Relaxed structures: Cd2ZnTe3

In Cd2ZnTe3, every Cd atom was replaced by Mg, Hg or Pb. Each began in the structure of Cd2ZnTe3, and the atoms and the lattice relaxed within its symmetry.

Cd2ZnTe3 (Immm), unstable to distortion according to a learned potential, relaxed in r2SCAN:
{"group": "Immm", "cell": {"a": 4.19, "b": 5.996, "c": 12.719}, "sites": [["Cd", "4i", 0, 0, 0.3309], ["Te", "2d", 0, 0.5, 0], ["Te", "4j", 0, 0.5, 0.3433], ["Zn", "2a", 0, 0, 0]]}

Cd2ZnTe3 (Immm), unstable to distortion according to a learned potential, relaxed in PBEsol:
{"group": "Immm", "cell": {"a": 4.133, "b": 5.904, "c": 12.568}, "sites": [["Cd", "4i", 0, 0, 0.33], ["Te", "2d", 0, 0.5, 0], ["Te", "4j", 0, 0.5, 0.3437], ["Zn", "2a", 0, 0, 0]]}

Cd2ZnTe3 (Immm), unstable to distortion according to a learned potential, relaxed in r2SCAN+rVV10:
{"group": "Immm", "cell": {"a": 4.164, "b": 5.956, "c": 12.647}, "sites": [["Cd", "4i", 0, 0, 0.3305], ["Te", "2d", 0, 0.5, 0], ["Te", "4j", 0, 0.5, 0.3434], ["Zn", "2a", 0, 0, 0]]}

Mg2ZnTe3 (Immm), unstable to distortion according to a learned potential, relaxed in r2SCAN:
{"group": "Immm", "cell": {"a": 4.154, "b": 5.889, "c": 12.494}, "sites": [["Mg", "4i", 0, 0, 0.3335], ["Te", "2d", 0, 0.5, 0], ["Te", "4j", 0, 0.5, 0.3394], ["Zn", "2a", 0, 0, 0]]}

Mg2ZnTe3 (Immm), unstable to distortion according to a learned potential, relaxed in PBEsol:
{"group": "Immm", "cell": {"a": 4.107, "b": 5.838, "c": 12.413}, "sites": [["Mg", "4i", 0, 0, 0.3327], ["Te", "2d", 0, 0.5, 0], ["Te", "4j", 0, 0.5, 0.3405], ["Zn", "2a", 0, 0, 0]]}

Mg2ZnTe3 (Immm), unstable to distortion according to a learned potential, relaxed in r2SCAN+rVV10:
{"group": "Immm", "cell": {"a": 4.135, "b": 5.862, "c": 12.439}, "sites": [["Mg", "4i", 0, 0, 0.3333], ["Te", "2d", 0, 0.5, 0], ["Te", "4j", 0, 0.5, 0.3395], ["Zn", "2a", 0, 0, 0]]}

Hg2ZnTe3 (Immm), unstable to distortion according to a learned potential, relaxed in PBEsol:
{"group": "Immm", "cell": {"a": 4.147, "b": 5.882, "c": 12.613}, "sites": [["Hg", "4i", 0, 0, 0.3305], ["Te", "2d", 0, 0.5, 0], ["Te", "4j", 0, 0.5, 0.346], ["Zn", "2a", 0, 0, 0]]}

Hg2ZnTe3 (Immm), unstable to distortion according to a learned potential, relaxed in r2SCAN+rVV10:
{"group": "Immm", "cell": {"a": 4.179, "b": 5.908, "c": 12.727}, "sites": [["Hg", "4i", 0, 0, 0.331], ["Te", "2d", 0, 0.5, 0], ["Te", "4j", 0, 0.5, 0.3462], ["Zn", "2a", 0, 0, 0]]}

Pb2ZnTe3 (Immm), unstable to distortion according to a learned potential, relaxed in r2SCAN:
{"group": "Immm", "cell": {"a": 4.339, "b": 6.431, "c": 13.364}, "sites": [["Pb", "4i", 0, 0, 0.3301], ["Te", "2d", 0, 0.5, 0], ["Te", "4j", 0, 0.5, 0.3582], ["Zn", "2a", 0, 0, 0]]}

Pb2ZnTe3 (Immm), unstable to distortion according to a learned potential, relaxed in PBEsol:
{"group": "Immm", "cell": {"a": 4.295, "b": 6.313, "c": 13.159}, "sites": [["Pb", "4i", 0, 0, 0.3281], ["Te", "2d", 0, 0.5, 0], ["Te", "4j", 0, 0.5, 0.3586], ["Zn", "2a", 0, 0, 0]]}

Pb2ZnTe3 (Immm), unstable to distortion according to a learned potential, relaxed in r2SCAN+rVV10:
{"group": "Immm", "cell": {"a": 4.313, "b": 6.376, "c": 13.278}, "sites": [["Pb", "4i", 0, 0, 0.3293], ["Te", "2d", 0, 0.5, 0], ["Te", "4j", 0, 0.5, 0.358], ["Zn", "2a", 0, 0, 0]]}

Hg2ZnTe3 (Immm), held on the lattice of Cd2ZnTe3, relaxed in r2SCAN:
{"group": "Immm", "cell": {"a": 4.19, "b": 5.995, "c": 12.719}, "sites": [["Hg", "4i", 0, 0, 0.3315], ["Te", "2d", 0, 0.5, 0], ["Te", "4j", 0, 0.5, 0.3462], ["Zn", "2a", 0, 0, 0]]}

Hg2ZnTe3 (Immm), held on the lattice of Cd2ZnTe3, relaxed in PBEsol:
{"group": "Immm", "cell": {"a": 4.133, "b": 5.904, "c": 12.568}, "sites": [["Hg", "4i", 0, 0, 0.3305], ["Te", "2d", 0, 0.5, 0], ["Te", "4j", 0, 0.5, 0.3458], ["Zn", "2a", 0, 0, 0]]}

Hg2ZnTe3 (Immm), held on the lattice of Cd2ZnTe3, relaxed in r2SCAN+rVV10:
{"group": "Immm", "cell": {"a": 4.164, "b": 5.956, "c": 12.646}, "sites": [["Hg", "4i", 0, 0, 0.331], ["Te", "2d", 0, 0.5, 0], ["Te", "4j", 0, 0.5, 0.3459], ["Zn", "2a", 0, 0, 0]]}
